Relaxed structures: Cu7Al

Films of Cu7Al with (11-20) faces were cut to different thicknesses. Each has the bulk's composition, and bare surfaces. Indices refer to the conventional cell of the ordered crystal (R-3m). On the cubic axes of the simpler crystal in which Al and Cu aren't told apart, (11-20) is of the type {110}. The in-plane lattice was held at the bulk's, and all atoms relaxed.

Cu7Al (R-3m), relaxed in r2SCAN:
{"group": "R-3m", "cell": {"a": 2.587, "c": 49.267}, "sites": [["Al", "3b", 0, 0, 0.5], ["Cu", "3a", 0, 0, 0], ["Cu", "6c", 0, 0, 0.1242], ["Cu", "6c", 0, 0, 0.2507], ["Cu", "6c", 0, 0, 0.3747]]}

The (11-20) surface of Cu7Al (R-3m), 3.9 Å film, relaxed in r2SCAN:
24
Lattice="16.4909 -0.0004 0 -0.4056 4.4615 0 0 0 15.5782" pbc="T T F"
Al 8.245 0 6.25
Cu 14.368 0.569 6.603
Cu 4.039 1.093 6.609
Cu 10.141 1.642 6.556
Cu -0.203 2.231 6.602
Cu 5.944 2.819 6.556
Cu 12.046 3.368 6.609
Cu 1.717 3.892 6.603
Cu 0 0 7.789
Cu 6.177 0.55 7.789
Cu 12.258 1.145 7.789
Cu 1.911 1.657 7.789
Al 8.043 2.231 7.789
Cu 14.174 2.804 7.789
Cu 3.828 3.316 7.789
Cu 9.909 3.911 7.789
Cu 14.368 0.569 8.976
Cu 4.039 1.093 8.97
Cu 10.141 1.642 9.022
Cu -0.203 2.231 8.976
Cu 5.944 2.819 9.022
Cu 12.046 3.368 8.97
Cu 1.717 3.892 8.976
Al 8.245 0 9.329

The (11-20) surface of Cu7Al (R-3m), 3.9 Å film, relaxed in PBEsol:
24
Lattice="16.4363 -0.0005 0 -0.4043 4.447 0 0 0 15.5782" pbc="T T F"
Al 8.218 0 6.229
Cu 14.321 0.567 6.604
Cu 4.027 1.089 6.609
Cu 10.109 1.641 6.559
Cu -0.202 2.224 6.604
Cu 5.923 2.805 6.559
Cu 12.005 3.357 6.609
Cu 1.711 3.879 6.604
Cu 0 0 7.789
Cu 6.157 0.546 7.789
Cu 12.217 1.141 7.789
Cu 1.907 1.651 7.789
Al 8.016 2.223 7.789
Cu 14.125 2.795 7.789
Cu 3.815 3.306 7.789
Cu 9.875 3.901 7.789
Cu 14.321 0.567 8.974
Cu 4.027 1.089 8.969
Cu 10.109 1.641 9.019
Cu -0.202 2.224 8.974
Cu 5.923 2.805 9.019
Cu 12.005 3.357 8.969
Cu 1.711 3.879 8.974
Al 8.218 0 9.35

The (11-20) surface of Cu7Al (R-3m), 5.2 Å film, relaxed in r2SCAN:
32
Lattice="16.4909 -0.0004 0 -0.4056 4.4615 0 0 0 16.8672" pbc="T T F"
Al 8.245 0 6.327
Cu 10.179 1.614 6.623
Cu 5.906 2.847 6.623
Cu 14.376 0.555 6.661
Cu 4.007 1.125 6.664
Cu -0.203 2.231 6.659
Cu 12.078 3.336 6.664
Cu 1.709 3.906 6.661
Cu 0 0 7.736
Cu 6.149 0.59 7.693
Cu 1.899 1.677 7.742
Al 8.043 2.231 7.664
Cu 14.186 2.784 7.742
Cu 9.936 3.871 7.693
Cu 12.27 1.107 7.752
Cu 3.815 3.354 7.752
Cu 14.389 0.553 9.125
Cu 4.018 1.123 9.115
Cu -0.203 2.231 9.131
Cu 12.067 3.338 9.115
Cu 1.696 3.908 9.125
Al 8.245 0 9.203
Cu 10.139 1.64 9.174
Cu 5.946 2.821 9.174
Cu 0 0 10.208
Cu 6.109 0.617 10.244
Cu 12.281 1.106 10.203
Cu 1.912 1.675 10.207
Cu 14.174 2.786 10.207
Cu 3.804 3.356 10.203
Cu 9.976 3.845 10.244
Al 8.043 2.231 10.54

The (11-20) surface of Cu7Al (R-3m), 5.2 Å film, relaxed in PBEsol:
32
Lattice="16.4363 -0.0005 0 -0.4043 4.447 0 0 0 16.8672" pbc="T T F"
Al 8.218 0 6.306
Cu 10.148 1.615 6.623
Cu 5.884 2.832 6.623
Cu 14.329 0.555 6.664
Cu 3.995 1.118 6.666
Cu -0.202 2.224 6.663
Cu 12.037 3.328 6.666
Cu 1.703 3.891 6.664
Cu 0 0 7.741
Cu 6.13 0.585 7.699
Cu 1.894 1.67 7.746
Al 8.016 2.223 7.662
Cu 14.138 2.777 7.746
Cu 9.902 3.862 7.699
Cu 12.229 1.106 7.755
Cu 3.803 3.341 7.755
Cu 14.34 0.553 9.121
Cu 4.005 1.117 9.112
Cu -0.202 2.224 9.127
Cu 12.027 3.329 9.112
Cu 1.692 3.894 9.121
Al 8.218 0 9.205
Cu 10.104 1.638 9.168
Cu 5.928 2.808 9.168
Cu 0 0 10.204
Cu 6.086 0.608 10.244
Cu 12.239 1.105 10.201
Cu 1.905 1.668 10.203
Cu 14.127 2.779 10.203
Cu 3.793 3.342 10.201
Cu 9.946 3.838 10.244
Al 8.016 2.223 10.561

The (11-20) surface of Cu7Al (R-3m), 6.4 Å film, relaxed in r2SCAN:
40
Lattice="16.4909 -0.0004 0 -0.4056 4.4615 0 0 0 18.1563" pbc="T T F"
Al 8.245 0 6.217
Cu 10.192 1.615 6.575
Cu 5.893 2.847 6.575
Cu 14.383 0.566 6.663
Cu 4.007 1.108 6.665
Cu -0.203 2.231 6.667
Cu 12.078 3.353 6.665
Cu 1.702 3.895 6.663
Al 8.043 2.231 7.591
Cu 6.156 0.576 7.718
Cu 9.93 3.885 7.718
Cu 0 0 7.786
Cu 12.271 1.126 7.796
Cu 1.91 1.666 7.794
Cu 14.176 2.795 7.794
Cu 3.815 3.335 7.796
Al 8.245 0 9.078
Cu 14.384 0.562 9.078
Cu 4.048 1.1 9.078
Cu 10.141 1.654 9.078
Cu -0.203 2.231 9.078
Cu 5.944 2.807 9.078
Cu 12.037 3.361 9.078
Cu 1.701 3.899 9.078
Cu 0 0 10.37
Cu 6.156 0.576 10.439
Cu 12.271 1.126 10.361
Cu 1.91 1.666 10.363
Cu 14.176 2.795 10.363
Cu 3.815 3.335 10.361
Cu 9.93 3.885 10.439
Al 8.043 2.231 10.566
Cu 14.383 0.566 11.493
Cu 4.007 1.108 11.491
Cu -0.203 2.231 11.49
Cu 12.078 3.353 11.491
Cu 1.702 3.895 11.493
Cu 10.192 1.615 11.581
Cu 5.893 2.847 11.581
Al 8.245 0 11.94

The (11-20) surface of Cu7Al (R-3m), 6.4 Å film, relaxed in PBEsol:
40
Lattice="16.4363 -0.0005 0 -0.4043 4.447 0 0 0 18.1563" pbc="T T F"
Al 8.218 0 6.196
Cu 10.163 1.61 6.58
Cu 5.869 2.836 6.58
Cu 14.336 0.563 6.668
Cu 3.994 1.105 6.668
Cu -0.202 2.224 6.671
Cu 12.038 3.342 6.668
Cu 1.696 3.883 6.668
Al 8.016 2.223 7.582
Cu 6.134 0.575 7.725
Cu 9.897 3.871 7.725
Cu 0 0 7.793
Cu 12.231 1.12 7.801
Cu 1.903 1.661 7.799
Cu 14.129 2.785 7.799
Cu 3.801 3.326 7.801
Al 8.218 0 9.078
Cu 14.336 0.559 9.078
Cu 4.033 1.1 9.078
Cu 10.107 1.647 9.078
Cu -0.202 2.224 9.078
Cu 5.925 2.8 9.078
Cu 11.999 3.347 9.078
Cu 1.696 3.888 9.078
Cu 0 0 10.364
Cu 6.134 0.575 10.432
Cu 12.231 1.12 10.355
Cu 1.903 1.661 10.357
Cu 14.129 2.785 10.357
Cu 3.801 3.326 10.355
Cu 9.897 3.871 10.432
Al 8.016 2.223 10.574
Cu 14.336 0.563 11.489
Cu 3.994 1.105 11.488
Cu -0.202 2.224 11.485
Cu 12.038 3.342 11.488
Cu 1.696 3.883 11.489
Cu 10.163 1.61 11.577
Cu 5.869 2.836 11.577
Al 8.218 0 11.96
